Relaxed structures: RuFe3C4

In RuFe3C4, a fraction x of the Ru atoms was replaced by Os. Every composition used one cell of 16 atoms with 2 of these sites, and the atoms and the lattice relaxed.

OsFe3C4 (R3), relaxed in LDA (Quantum ESPRESSO):
{"group": "R3", "cell": {"a": 5.848, "c": 6.953}, "sites": [["C", "3a", 0, 0, 0.6941], ["C", "9b", 0.0567, 0.4744, 0.7756], ["Fe", "9b", 0.0563, 0.602, 0.5228], ["Os", "3a", 0, 0, 0.4109]]}
